Computed properties of Rb2InScSe4 (I-42m)

This crystal was derived from Tl2InGaSe4 (I-42m; itself made from TlInTe2 by substitution) by replacing Tl by Rb, then replacing Ga by Sc.

Method
We optimised the atoms and lattice with plane-wave PBEsol in VASP, keeping the symmetry. We then ran r2SCAN (GPAW) on the result. For comparison we relaxed it with the machine-learned potential PET-OMat-S and LDA (GPAW).

Computing times, on virtual CPUs of a shared server
Method | k-points | One run
PBEsol (VASP) | 5×5×5 | not given
LDA (GPAW) | 5×5×5 | 2.6 min on 2 CPUs
r2SCAN (GPAW) | 5×5×5 | 8.7 min on 8 CPUs
PET-OMat-S | n/a | under 1 s on 1 CPU
One run is the wall time to compute the 8-atom cell from scratch, at fixed geometry with those k-points, plus any analysis of its bands, orbitals and charges, which differs between methods.

Properties
Band gap (eV): PBEsol gives 2.10, r2SCAN gives 2.66, LDA gives 2.17
Formation energy (eV/atom): PBEsol gives −1.166, PET-OMat-S gives −1.181, LDA gives −1.200
Volume per atom (Å³): PBEsol gives 29.34, PET-OMat-S gives 31.91, LDA gives 27.67
Bulk modulus (GPa): PBEsol gives 23, PET-OMat-S gives 19
Harmonic-mean electron mass (m_e): PBEsol gives 0.534, LDA gives 0.534
Harmonic-mean hole mass (m_e): PBEsol gives 1.57, LDA gives 1.63
Shear modulus (GPa): PBEsol gives 12, PET-OMat-S gives 9

In PBEsol the gap is indirect; the valence edge is mainly Se p; the conduction edge is mainly Sc d and In s.

Stability
At 0 K, PBEsol finds no imaginary vibration at the zone centre.

Structure
data_Rb2InScSe4
_symmetry_space_group_name_H-M 'I-42m'
_symmetry_Int_Tables_number 121
_cell_length_a 8.294
_cell_length_b 8.294
_cell_length_c 6.826
_cell_angle_alpha 90
_cell_angle_beta 90
_cell_angle_gamma 90
loop_
_atom_site_label
_atom_site_fract_x
_atom_site_fract_y
_atom_site_fract_z
Sc1 0 0 0.5
Se1 0.3323 0.3323 0.2473
In1 0 0 0
Rb1 0 0.5 0

Sc has 4 Se at 2.59 Å; In has 4 Se at 2.62 Å.